SrLaZnNbO6 (P1)

This crystal was built from BaLaZnNbO6 (P1) by replacing Ba by Sr.

How was it computed?
PBEsol: plane-wave DFT (GPAW), gave the structure
HSE06: hybrid DFT (VASP), at the PBEsol geometry
MACE-MPA-0: machine-learned potential, relaxed for itself

Computing times, on virtual CPUs of a shared Intel Xeon server
Method | k-points | One run
PBEsol (GPAW) | 6×6×6 | 25 min on 8 CPUs
HSE06 (VASP) | 4×3×3 | not given
MACE-MPA-0 | n/a | under 1 s on 1 CPU
One run is the wall time to compute the 10-atom cell from scratch, at fixed geometry with those k-points, plus any analysis of its bands, orbitals and charges, which differs between methods.

Where are the atoms?
data_SrLaZnNbO6
_symmetry_space_group_name_H-M 'P1'
_symmetry_Int_Tables_number 1
_cell_length_a 5.606
_cell_length_b 5.617
_cell_length_c 5.623
_cell_angle_alpha 89.83
_cell_angle_beta 60.13
_cell_angle_gamma 60.18
loop_
_atom_site_label
_atom_site_fract_x
_atom_site_fract_y
_atom_site_fract_z
O1 0.015 0.0433 0.4523
O2 0.4864 0.0568 0.4493
O3 0.487 0.4688 0.0642
O4 0.4442 0.5865 0.5663
O5 0.5961 0.8977 0.9128
O6 0.991 0.4757 0.0573
Zn1 0.5033 0.2484 0.7495
Nb1 0.5023 0.7497 0.2522
Sr1 0.9944 0.0082 0.0073
La1 0.0103 0.4849 0.4889

What does the calculation predict?
Property | PBEsol | HSE06 | MACE-MPA-0
Band gap (eV) | 3.21 | 4.96 | n/a
Formation energy (eV/atom) | −2.826 | n/a | −2.861
Volume per atom (Å³) | 12.60 | n/a | 13.31
Bulk modulus (GPa) | n/a | n/a | 130

In PBEsol the gap is indirect; the valence edge is mainly O p and Zn d; the conduction edge is mainly Nb d.

What is known of its stability?
At 0 K, MACE-MPA-0 finds it unstable, with imaginary vibration in a supercell of 80 atoms (down to 77i cm⁻¹).